Relaxed structures: EuCo2As2

Films of EuCo2As2 with (101) faces were cut to different thicknesses. Each has the bulk's composition, and bare surfaces. Indices refer to the conventional cell of the ordered crystal (I4/mmm). The in-plane lattice was held at the bulk's, and all atoms relaxed.

EuCo2As2 (I4/mmm), spin-polarized, relaxed in PBEsol (VASP):
{"group": "I4/mmm", "cell": {"a": 3.958, "c": 10.209}, "sites": [["As", "4e", 0, 0, 0.3656], ["Co", "4d", 0, 0.5, 0.25], ["Eu", "2a", 0, 0, 0]]}

The (101) surface of EuCo2As2 (I4/mmm), 7.4 Å film, spin-polarized, relaxed in PBEsol (VASP):
10
Lattice="3.9585 0 0 -1.9793 5.4746 0 0 0 19.3892" pbc="T T F"
As 1.979 0.928 6.47
Co 0 1.602 7.229
Eu 1.979 4.043 7.547
Co 1.979 1.048 8.824
As 0 2.067 9.394
As 0 4.589 9.996
Co 0 0.133 10.565
Eu 1.979 2.614 11.842
Co 0 5.054 12.161
As 0 0.254 12.919

The (101) surface of EuCo2As2 (I4/mmm), 11.1 Å film, spin-polarized, relaxed in PBEsol (VASP):
15
Lattice="3.9585 0 0 -1.9793 5.4746 0 0 0 23.08" pbc="T T F"
As 1.979 0.742 6.456
Co 0 1.467 7.171
Eu 1.979 3.999 7.611
Co 1.979 0.967 8.808
As 0 2.05 9.292
As 0 4.609 10.152
Co 0 0.205 10.653
Eu 1.979 2.613 11.54
Co 0 5.02 12.427
As 0 0.616 12.928
As 0 3.176 13.788
Co 1.979 4.259 14.272
Eu 1.979 1.226 15.469
Co 0 3.759 15.909
As 1.979 4.483 16.624
